Relaxed structures: VZn3

One point defect at a time was put into VZn3: V vacancy; Zn-on-V antisite; Zn vacancy. The perfect cell has 32 atoms. Its lattice was held, and the atoms relaxed.

A neutral V vacancy in VZn3 (Pm-3m), 32-atom cell, relaxed in PBEsol (VASP):
{"group": "Pm-3m", "cell": {"a": 7.531}, "sites": [["V", "1b", 0.5, 0.5, 0.5], ["V", "3c", 0, 0.5, 0.5], ["V", "3d", 0, 0, 0.5], ["Zn", "12i", 0, 0.2459, 0.2459], ["Zn", "12j", 0.249, 0.249, 0.5]]}

A neutral Zn-on-V antisite in VZn3 (Pm-3m), 32-atom cell, relaxed in PBEsol (VASP):
{"group": "Pm-3m", "cell": {"a": 7.531}, "sites": [["V", "1b", 0.5, 0.5, 0.5], ["V", "3c", 0, 0.5, 0.5], ["V", "3d", 0, 0, 0.5], ["Zn", "1a", 0, 0, 0], ["Zn", "12i", 0, 0.2516, 0.2516], ["Zn", "12j", 0.2501, 0.2501, 0.5]]}

A neutral Zn vacancy in VZn3 (Pm-3m), 32-atom cell, spin-polarized, relaxed in PBEsol (VASP):
{"group": "P4/mmm", "cell": {"a": 7.531, "c": 7.531}, "sites": [["V", "4j", 0.2524, 0.2524, 0], ["V", "4k", 0.2484, 0.2484, 0.5], ["Zn", "1b", 0, 0, 0.5], ["Zn", "1c", 0.5, 0.5, 0], ["Zn", "1d", 0.5, 0.5, 0.5], ["Zn", "2e", 0, 0.5, 0.5], ["Zn", "2f", 0, 0.5, 0], ["Zn", "8s", 0, 0.2455, 0.2442], ["Zn", "8t", 0.2498, 0.5, 0.2513]]}
